Relaxed structures: Ga2Al2AsSb3

In Ga2Al2AsSb3, one As atom in 4 was replaced by Si, P or Te. All runs used one cell of 32 atoms, in which the atoms and the lattice relaxed.

Ga2Al2AsSb3 (C2), relaxed in r2SCAN+D3(BJ)-ATM:
{"group": "C2", "cell": {"a": 13.412, "b": 6.017, "c": 6.017, "beta": 116.63}, "sites": [["Al", "4c", 0.1196, 0.1116, 0.3833], ["As", "2b", 0, 0.8732, 0.5], ["Ga", "4c", 0.1212, 0.6378, 0.8588], ["Sb", "2a", 0, 0.3777, 0], ["Sb", "4c", 0.25, 0.3752, 0.7506]]}

Ga2Al2AsSb3 (C2), relaxed in HSE06:
{"group": "C2", "cell": {"a": 13.483, "b": 6.039, "c": 6.037, "beta": 116.57}, "sites": [["Al", "4c", 0.1197, 0.112, 0.3832], ["As", "2b", 0, 0.8738, 0.5], ["Ga", "4c", 0.1212, 0.6376, 0.8592], ["Sb", "2a", 0, 0.3768, 0], ["Sb", "4c", 0.25, 0.3752, 0.75]]}

Si substituting for As in Ga2Al2AsSb3 (C2), 1 in 4, relaxed in r2SCAN:
32
Lattice="2.6915 6.018 -5.3842 -2.6915 6.018 5.3842 13.5229 0 0.0327" pbc="T T T"
Ga 7.446 6.898 -4.547
Sb 5.415 5.264 -4.046
Al 3.288 6.678 -3.307
As 1.346 5.25 -2.692
Si 8.107 8.267 -2.676
Al 6.193 9.677 -2.065
Al 6.18 3.686 -2.043
Al 12.926 6.678 -2.045
Sb 4.06 2.238 -1.332
Sb 10.799 5.264 -1.305
Sb 4.046 8.282 -1.327
Ga 2.04 3.84 -0.757
Ga 8.769 6.898 -0.805
Ga 1.999 9.844 -0.751
Sb 0.029 2.271 0.011
Sb 6.789 5.285 0.022
Sb 13.494 8.289 0.021
Sb 6.734 11.303 0.011
Ga 11.523 3.826 0.783
Ga 4.76 6.837 0.77
Ga 11.483 9.858 0.79
Sb 9.477 2.264 1.36
Sb 2.706 5.276 1.357
Sb 9.463 8.256 1.365
Al 7.33 3.659 2.098
Al 0.575 6.698 2.055
Al 7.343 9.704 2.076
As -1.346 5.25 2.692
As 5.416 8.263 2.708
Al 10.256 6.698 3.362
Sb 8.125 5.276 4.06
Ga 6.071 6.837 4.647

Si substituting for As in Ga2Al2AsSb3 (C2), 1 in 4, relaxed in PBEsol:
32
Lattice="2.6835 5.9999 -5.3682 -2.6835 5.9999 5.3682 13.477 0 0.0297" pbc="T T T"
Ga 7.421 6.878 -4.534
Sb 5.401 5.248 -4.039
Al 3.28 6.657 -3.296
As 1.342 5.23 -2.684
Si 8.08 8.24 -2.669
Al 6.174 9.648 -2.06
Al 6.16 3.676 -2.036
Al 12.88 6.657 -2.043
Sb 4.048 2.23 -1.327
Sb 10.76 5.248 -1.3
Sb 4.033 8.259 -1.321
Ga 2.037 3.829 -0.755
Ga 8.739 6.878 -0.804
Ga 1.991 9.812 -0.749
Sb 0.034 2.268 0.014
Sb 6.77 5.272 0.022
Sb 13.443 8.268 0.016
Sb 6.707 11.272 0.008
Ga 11.486 3.812 0.778
Ga 4.745 6.815 0.766
Ga 11.44 9.829 0.785
Sb 9.444 2.259 1.351
Sb 2.698 5.261 1.351
Sb 9.429 8.23 1.357
Al 0.572 6.679 2.046
Al 7.303 3.648 2.09
Al 7.317 9.676 2.066
As -1.342 5.229 2.684
As 5.397 8.234 2.699
Al 10.222 6.679 3.352
Sb 8.095 5.261 4.047
Ga 6.048 6.815 4.632

Si substituting for As in Ga2Al2AsSb3 (C2), 1 in 4, relaxed in HSE06:
32
Lattice="2.7017 6.0112 -5.3973 -2.7017 6.0112 5.3973 13.5309 0 0.0111" pbc="T T T"
Ga 7.461 6.886 -4.569
Sb 5.422 5.262 -4.057
Al 3.297 6.672 -3.318
As 1.351 5.249 -2.699
Si 8.116 8.267 -2.693
Al 6.184 3.683 -2.055
Al 12.935 6.672 -2.068
Al 6.2 9.664 -2.075
Sb 4.068 2.237 -1.345
Sb 10.811 5.262 -1.33
Sb 4.052 8.275 -1.338
Ga 2.044 3.832 -0.76
Ga 8.772 6.886 -0.817
Ga 2.002 9.832 -0.753
Sb 0.028 2.266 0.011
Sb 6.793 5.275 0.012
Sb 13.503 8.277 0
Sb 6.738 11.286 -0.001
Ga 11.528 3.821 0.764
Ga 4.761 6.826 0.763
Ga 11.487 9.844 0.771
Sb 9.479 2.264 1.349
Sb 2.703 5.269 1.36
Sb 9.463 8.248 1.356
Al 7.331 3.653 2.086
Al 0.576 6.69 2.057
Al 7.347 9.694 2.066
As -1.351 5.249 2.699
As 5.415 8.26 2.704
Al 10.253 6.69 3.351
Sb 8.126 5.269 4.049
Ga 6.068 6.826 4.645

P substituting for As in Ga2Al2AsSb3 (C2), 1 in 4, relaxed in r2SCAN:
32
Lattice="2.6944 6.0271 -5.3915 -2.6944 6.0271 5.3915 13.4322 0 -0.0199" pbc="T T T"
Ga 7.421 6.892 -4.588
Sb 5.392 5.291 -4.045
Al 3.263 6.705 -3.334
As 1.347 5.264 -2.696
P 8.063 8.274 -2.706
Al 6.141 3.688 -2.072
Al 12.864 6.705 -2.078
Al 6.197 9.676 -2.087
Sb 10.735 5.291 -1.366
Sb 4.05 8.29 -1.359
Sb 4.034 2.261 -1.328
Ga 2 3.841 -0.762
Ga 8.705 6.892 -0.823
Ga 2.032 9.882 -0.763
Sb 13.407 2.277 -0.032
Sb 6.72 5.289 -0.008
Sb 0.025 8.304 0.012
Sb 6.713 11.317 -0.012
Ga 11.4 3.855 0.744
Ga 11.433 9.868 0.742
Ga 4.707 6.854 0.751
Sb 9.382 2.262 1.339
Sb 2.698 5.257 1.349
Sb 9.398 8.288 1.308
Al 7.235 3.649 2.067
Al 0.588 6.691 2.082
Al 7.292 9.715 2.052
As -1.347 5.265 2.696
As 5.369 8.276 2.686
Al 10.149 6.691 3.29
Sb 8.04 5.257 4.023
Ga 6.031 6.854 4.621

P substituting for As in Ga2Al2AsSb3 (C2), 1 in 4, relaxed in PBEsol:
32
Lattice="2.6877 6.0121 -5.3775 -2.6877 6.0121 5.3775 13.3834 0 -0.0275" pbc="T T T"
Ga 7.397 6.876 -4.576
Sb 5.376 5.28 -4.038
Al 3.252 6.69 -3.328
As 1.344 5.246 -2.689
P 8.036 8.249 -2.703
Al 6.119 3.68 -2.068
Al 12.819 6.69 -2.077
Al 6.179 9.65 -2.084
Sb 10.695 5.28 -1.367
Sb 4.037 8.269 -1.356
Sb 4.019 2.255 -1.322
Ga 1.992 3.831 -0.761
Ga 8.674 6.876 -0.829
Ga 2.028 9.858 -0.763
Sb 13.355 2.274 -0.042
Sb 6.696 5.28 -0.011
Sb 0.029 8.287 0.014
Sb 6.687 11.292 -0.016
Ga 11.356 3.846 0.735
Ga 4.689 6.836 0.745
Ga 11.392 9.843 0.733
Sb 9.347 2.257 1.328
Sb 2.689 5.242 1.342
Sb 9.364 8.267 1.295
Al 7.264 9.692 2.041
Al 7.204 3.638 2.056
Al 0.587 6.674 2.077
As -1.344 5.248 2.689
As 5.348 8.251 2.675
Al 10.109 6.674 3.273
Sb 8.007 5.242 4.008
Ga 6.007 6.836 4.605

P substituting for As in Ga2Al2AsSb3 (C2), 1 in 4, relaxed in HSE06:
32
Lattice="2.692 6.0245 -5.3881 -2.692 6.0245 5.3881 13.4475 0 -0.0063" pbc="T T T"
Ga 7.426 6.889 -4.581
Sb 5.393 5.29 -4.036
Al 3.266 6.704 -3.331
As 1.346 5.265 -2.694
P 8.07 8.274 -2.697
Al 6.143 3.689 -2.065
Al 12.874 6.704 -2.063
Al 6.201 9.673 -2.08
Sb 10.747 5.29 -1.358
Sb 4.056 8.286 -1.358
Sb 4.039 2.26 -1.327
Ga 2 3.838 -0.759
Ga 8.713 6.889 -0.813
Ga 2.033 9.876 -0.76
Sb 13.422 2.271 -0.019
Sb 6.727 5.282 -0.001
Sb 0.026 8.295 0.012
Sb 6.721 11.307 -0.005
Ga 11.414 3.852 0.753
Ga 4.713 6.85 0.754
Ga 11.447 9.862 0.752
Sb 9.409 8.284 1.32
Sb 9.392 2.262 1.352
Sb 2.701 5.254 1.354
Al 7.246 3.649 2.074
Al 0.594 6.69 2.082
Al 7.304 9.713 2.058
As -1.346 5.266 2.694
As 5.378 8.275 2.691
Al 10.162 6.69 3.3
Sb 8.055 5.254 4.027
Ga 6.042 6.85 4.628

Te substituting for As in Ga2Al2AsSb3 (C2), 1 in 4, relaxed in r2SCAN:
32
Lattice="2.6997 6.1039 -5.4678 -2.6997 6.1039 5.4678 13.5037 0 0.0026" pbc="T T T"
Sb 5.364 5.299 -4.105
Al 3.275 6.786 -3.367
As 1.35 5.329 -2.734
Te 8.102 8.378 -2.733
Al 6.189 3.73 -2.111
Al 12.928 6.786 -2.098
Sb 4.034 2.314 -1.429
Sb 10.839 5.299 -1.36
Sb 4.01 8.381 -1.355
Ga 2.009 3.902 -0.775
Ga 1.971 9.986 -0.779
Ga 8.84 6.818 -0.565
Sb 0.034 2.288 0.018
Sb 6.714 5.332 -0.005
Sb 13.47 8.392 -0.016
Sb 6.789 11.436 0.008
Ga 4.664 0.714 0.568
Ga 11.533 3.883 0.782
Ga 4.735 6.971 0.78
Ga 11.495 10.005 0.778
Sb 2.68 5.378 1.332
Sb 9.494 2.277 1.358
Sb 9.47 8.418 1.432
Al 7.493 3.859 2.066
Al 0.547 6.805 2.066
Al 7.314 9.833 2.114
As -1.35 5.332 2.734
As 5.402 8.38 2.735
Al 3.311 3.859 3.405
Al 10.257 6.805 3.405
Sb 8.124 5.378 4.138
Ga 6.069 6.971 4.69

Te substituting for As in Ga2Al2AsSb3 (C2), 1 in 4, relaxed in PBEsol:
32
Lattice="2.6964 6.0828 -5.4533 -2.6964 6.0828 5.4533 13.4791 0 -0.0014" pbc="T T T"
Sb 5.353 5.283 -4.096
Al 3.267 6.765 -3.361
As 1.348 5.306 -2.727
Te 8.088 8.332 -2.727
Al 6.179 3.718 -2.108
Al 12.909 6.765 -2.093
Sb 4.026 2.309 -1.426
Sb 10.823 5.283 -1.359
Sb 4.001 8.35 -1.351
Ga 8.756 0.865 -0.777
Ga 2.004 3.888 -0.774
Ga 1.97 9.952 -0.778
Ga 8.828 6.796 -0.566
Sb 0.031 2.284 0.015
Sb 6.699 5.323 -0.01
Sb 13.448 8.367 -0.017
Sb 6.78 11.406 0.009
Ga 4.651 0.713 0.564
Ga 11.509 3.87 0.776
Ga 4.723 6.948 0.776
Ga 11.475 9.97 0.773
Sb 9.478 2.267 1.35
Sb 2.677 5.36 1.324
Sb 9.453 8.392 1.425
Al 7.477 3.842 2.058
Al 0.546 6.778 2.061
Al 7.301 9.801 2.107
As -1.348 5.307 2.727
As 5.391 8.345 2.726
Al 3.306 3.842 3.394
Al 10.236 6.778 3.391
Sb 8.106 5.36 4.128

Te substituting for As in Ga2Al2AsSb3 (C2), 1 in 4, relaxed in r2SCAN+D3(BJ)-ATM:
32
Lattice="2.6879 6.0811 -5.443 -2.6879 6.0811 5.443 13.4412 0 0.0008" pbc="T T T"
Sb 5.34 5.279 -4.088
Al 3.261 6.761 -3.351
As 1.344 5.31 -2.721
Te 8.065 8.345 -2.721
Al 6.162 3.715 -2.103
Al 12.868 6.761 -2.091
Sb 4.015 2.306 -1.421
Sb 10.789 5.279 -1.354
Sb 3.992 8.35 -1.349
Ga 1.999 3.888 -0.772
Ga 1.961 9.949 -0.776
Ga 8.796 6.793 -0.565
Sb 0.034 2.279 0.019
Sb 6.681 5.31 -0.007
Sb 13.407 8.36 -0.018
Sb 6.76 11.391 0.008
Ga 4.646 0.712 0.566
Ga 11.48 3.868 0.777
Ga 4.715 6.945 0.776
Ga 11.443 9.969 0.773
Sb 9.45 2.269 1.349
Sb 2.669 5.36 1.324
Sb 9.426 8.387 1.422
Al 7.457 3.845 2.056
Al 0.544 6.78 2.056
Al 7.28 9.796 2.104
As -1.344 5.31 2.721
As 5.377 8.349 2.722
Al 3.296 3.845 3.388
Al 10.209 6.78 3.388
Sb 8.085 5.36 4.12
Ga 6.038 6.945 4.667

Te substituting for As in Ga2Al2AsSb3 (C2), 1 in 4, relaxed in HSE06:
32
Lattice="2.7201 6.1022 -5.4503 -2.7201 6.1022 5.4503 13.561 0 -0.0195" pbc="T T T"
Sb 5.388 5.298 -4.09
Al 3.298 6.784 -3.359
As 1.36 5.34 -2.725
Te 8.141 8.384 -2.735
Al 6.215 3.725 -2.109
Al 12.983 6.784 -2.111
Sb 4.056 2.319 -1.431
Sb 10.893 5.298 -1.38
Sb 4.034 8.383 -1.356
Ga 2.018 3.897 -0.775
Ga 1.983 9.976 -0.779
Ga 8.884 6.808 -0.579
Sb 0.034 2.291 0.019
Sb 6.743 5.337 -0.019
Sb 13.527 8.393 -0.038
Sb 6.818 11.439 -0.001
Ga 4.677 0.705 0.56
Ga 11.578 3.874 0.76
Ga 4.75 6.961 0.773
Ga 11.543 9.999 0.756
Sb 9.527 2.281 1.336
Sb 2.687 5.377 1.33
Sb 9.505 8.422 1.412
Al 7.52 3.85 2.04
Al 0.551 6.8 2.055
Al 7.346 9.827 2.089
As -1.36 5.337 2.725
As 5.42 8.39 2.715
Al 3.321 3.85 3.391
Al 10.29 6.8 3.376
Sb 8.154 5.377 4.1
Ga 6.091 6.961 4.658
